Tetragonal BaScZn from first principles

This crystal was modelled from BaCaZn (P4/mmm) by replacing Ca by Sc.

Structure relaxed by r2SCAN in our DFT code. Relaxed separately: PBEsol (our DFT code).

Computing times, on virtual CPUs of a shared AMD EPYC server
Method | k-points | One run
r2SCAN (our DFT code) | 10×10×3 | 39 s on 1 CPU
PBEsol (our DFT code) | 10×10×3 | 27 s on 1 CPU
OFR2 (VASP) | 10×10×3 | not given
r2SCAN+SOC (our DFT code) | 10×10×3 | 45 s on 2 CPUs
HSE06 (our DFT code) | 8×8×3 | 47 s on 4 CPUs
One run is the wall time to compute the 6-atom cell from scratch, at fixed geometry with those k-points, plus any analysis of its bands, orbitals and charges, which differs between methods.

The plasma energy is the unscreened one, from the bands' slopes on the Fermi surface, which was sampled on a fine grid of its own, and not on the k-mesh. It is not the plasmon's energy, which is shifted by transitions between bands. Among metals that have been measured, Drude fits to optical data mostly come within 10% of such values for simple and noble metals. They are up to about 40% lower for transition metals and their compounds, and lower still for strongly correlated ones. The mean over directions is a root mean square. The product ρλ of resistivity and mean free path follows from the Fermi surface alone, which was sampled on a fine grid of its own, and not on the k-mesh. It assumes one mean free path λ for all electrons, and gives neither ρ nor λ by itself. The smaller it is, the less resistivity a thin film's or wire's surfaces add. As a guide to real films it is rough: among metals that have been measured, fits to resistivity against thickness match it for some, and are larger for most, at times tenfold. The mean over directions is a harmonic one.

Formation energy (eV/atom): r2SCAN gives 0.031, PBEsol gives 0.023
Volume per atom (Å³): r2SCAN gives 29.44, PBEsol gives 27.74
Drude plasma energy (mean over directions), in eV: r2SCAN gives 3.65, PBEsol gives 3.53
Resistivity times mean free path, ρλ (mean over directions), in 10⁻¹⁶ Ω m²: r2SCAN gives 12.8, PBEsol gives 14.1

It has no band gap in r2SCAN, and the states at the Fermi level are mainly Sc d and Ba d. It has none in HSE06 either.

At 0 K, PBEsol finds no imaginary vibration at the zone centre. In r2SCAN it is unstable against its elements.

The crystal is tetragonal (P4/mmm). Its primitive cell in POSCAR format:
BaScZn
1.0
3.5683 0 0
0 3.5683 0
0 0 13.8745
Sc Zn Ba
2 2 2
Direct
0.5 0.5 0.1083
0.5 0.5 0.8917
0 0 0
0.5 0.5 0.5
0 0 0.3346
0 0 0.6654